Relaxed structures: KCNS

The outermost plane of S on both faces of a (010) film of KCNS was replaced by O, Se or Te. The film has 32 atoms in its cell. They relaxed, at the in-plane lattice that an earlier step gave it.

A (010) film of KCNS, about 13 Å thick, relaxed in PBEsol (VASP):
32
Lattice="7.4945 0 0 0 6.6602 0 0 0 25.0746" pbc="T T F"
S 1.874 2.838 6.55
N 5.621 0.435 6.765
C 5.621 1.418 7.429
C 1.874 1.68 7.684
K 3.767 5.334 7.733
K 7.475 5.334 7.733
S 5.621 2.718 8.424
N 1.874 0.799 8.494
N 5.621 5.911 9.885
S 1.874 3.999 9.965
C 5.621 5.072 10.733
K 3.759 1.335 10.826
K 7.483 1.335 10.826
C 1.874 5.136 11.13
S 5.621 3.944 11.899
N 1.874 5.974 11.978
N 5.621 0.686 13.097
S 1.874 2.716 13.175
C 5.621 1.524 13.944
K 0.011 5.325 14.249
K 3.736 5.325 14.249
C 1.874 1.588 14.342
S 5.621 2.661 15.109
N 1.874 0.749 15.19
N 5.621 5.861 16.58
S 1.874 3.942 16.651
K 0.02 1.326 17.341
K 3.727 1.326 17.341
C 5.621 4.98 17.391
C 1.874 5.242 17.646
N 1.874 6.225 18.309
S 5.621 3.822 18.524

A (010) film of KCNS, about 13 Å thick, with O for the outermost S, relaxed in PBEsol (VASP):
32
Lattice="7.4945 0 0 0 6.6602 0 0 0 24.9758" pbc="T T F"
N 5.621 0.361 6.659
O 1.874 2.977 7.208
C 5.621 1.353 7.31
K 0.041 5.304 7.681
K 3.706 5.304 7.681
C 1.874 1.892 7.764
N 1.874 0.828 8.331
S 5.621 2.672 8.281
N 5.621 5.879 9.779
S 1.874 4.069 10.004
C 5.621 5.049 10.636
K 3.752 1.325 10.735
K 7.49 1.325 10.735
C 1.874 5.187 11.184
S 5.621 3.936 11.817
N 1.874 6.023 12.033
N 5.621 0.638 12.942
S 1.874 2.724 13.158
C 5.621 1.473 13.792
K 0.004 5.336 14.24
K 3.743 5.336 14.24
C 1.874 1.611 14.34
S 5.621 2.591 14.972
N 1.874 0.781 15.197
N 5.621 5.832 16.645
S 1.874 3.988 16.695
C 5.621 4.768 17.212
K 3.788 1.356 17.295
K 7.454 1.356 17.295
C 1.874 5.308 17.666
O 5.621 3.683 17.768
N 1.874 6.3 18.317

A (010) film of KCNS, about 13 Å thick, with Se for the outermost S, relaxed in PBEsol (VASP):
32
Lattice="7.4945 0 0 0 6.6602 0 0 0 24.9758" pbc="T T F"
Se 1.874 2.813 6.288
N 5.621 0.447 6.719
C 5.621 1.427 7.386
C 1.874 1.631 7.618
K 3.778 5.333 7.669
K 7.464 5.333 7.669
S 5.621 2.722 8.387
N 1.874 0.8 8.475
N 5.621 5.916 9.841
S 1.874 3.99 9.897
C 5.621 5.076 10.688
K 3.763 1.337 10.787
K 7.479 1.337 10.787
C 1.874 5.127 11.062
S 5.621 3.946 11.853
N 1.874 5.963 11.911
N 5.621 0.697 13.065
S 1.874 2.714 13.122
C 5.621 1.533 13.914
K 0.016 5.323 14.189
K 3.731 5.323 14.189
C 1.874 1.585 14.288
N 1.874 0.744 15.135
S 5.621 2.67 15.078
N 5.621 5.86 16.501
S 1.874 3.938 16.588
K 0.03 1.327 17.307
K 3.717 1.327 17.307
C 5.621 5.03 17.358
C 1.874 5.233 17.59
N 1.874 6.214 18.257
Se 5.621 3.847 18.688

A (010) film of KCNS, about 13 Å thick, with Te for the outermost S, relaxed in PBEsol (VASP):
32
Lattice="7.4945 0 0 0 6.6602 0 0 0 24.9758" pbc="T T F"
Te 1.874 2.737 6.008
N 5.621 0.465 6.731
C 5.621 1.443 7.4
C 1.874 1.537 7.611
K 3.791 5.341 7.652
K 7.451 5.341 7.652
S 5.621 2.735 8.406
N 1.874 0.781 8.529
N 5.621 5.919 9.847
S 1.874 3.978 9.875
C 5.621 5.079 10.693
K 3.768 1.338 10.801
K 7.474 1.338 10.801
C 1.874 5.116 11.039
S 5.621 3.948 11.858
N 1.874 5.95 11.89
N 5.621 0.71 13.086
S 1.874 2.712 13.118
C 5.621 1.544 13.937
K 0.021 5.323 14.175
K 3.727 5.323 14.175
C 1.874 1.581 14.283
N 1.874 0.741 15.129
S 5.621 2.683 15.101
N 5.621 5.879 16.447
S 1.874 3.926 16.569
K 0.044 1.319 17.324
K 3.704 1.319 17.324
C 5.621 5.123 17.365
C 1.874 5.217 17.575
N 1.874 6.195 18.245
Te 5.621 3.923 18.968
